Relaxed structures: InAlO3

In InAlO3, every In atom was replaced by Sc or Ga. Each began in the structure of InAlO3, and the atoms and the lattice relaxed within its symmetry.

ScAlO3 (Cm), relaxed in PBEsol (VASP):
{"group": "Cm", "cell": {"a": 11.755, "b": 3.087, "c": 5.753, "beta": 94.53}, "sites": [["Al", "2a", 0.3486, 0, 0.6566], ["Al", "2a", 0.393, 0.5, 0.17], ["O", "2a", 0.0101, 0.5, 0.6559], ["O", "2a", 0.1699, 0, 0.1584], ["O", "2a", 0.1913, 0, 0.6364], ["O", "2a", 0.3324, 0.5, 0.4362], ["O", "2a", 0.3653, 0.5, 0.8643], ["O", "2a", 0.4786, 0, 0.172], ["Sc", "2a", 0.068, 0, 0.8606], ["Sc", "2a", 0.1429, 0.5, 0.3896]]}

ScAlO3 (Cm), held on the lattice of InAlO3, relaxed in PBEsol (VASP):
{"group": "Cm", "cell": {"a": 12.035, "b": 3.137, "c": 5.915, "beta": 96.0}, "sites": [["Al", "2a", 0.3491, 0, 0.6563], ["Al", "2a", 0.3978, 0.5, 0.1742], ["O", "2a", 0.0097, 0.5, 0.6627], ["O", "2a", 0.16, 0, 0.1572], ["O", "2a", 0.1923, 0, 0.6301], ["O", "2a", 0.3318, 0.5, 0.4318], ["O", "2a", 0.3691, 0.5, 0.8667], ["O", "2a", 0.4754, 0, 0.1894], ["Sc", "2a", 0.0707, 0, 0.8486], ["Sc", "2a", 0.1442, 0.5, 0.3829]]}
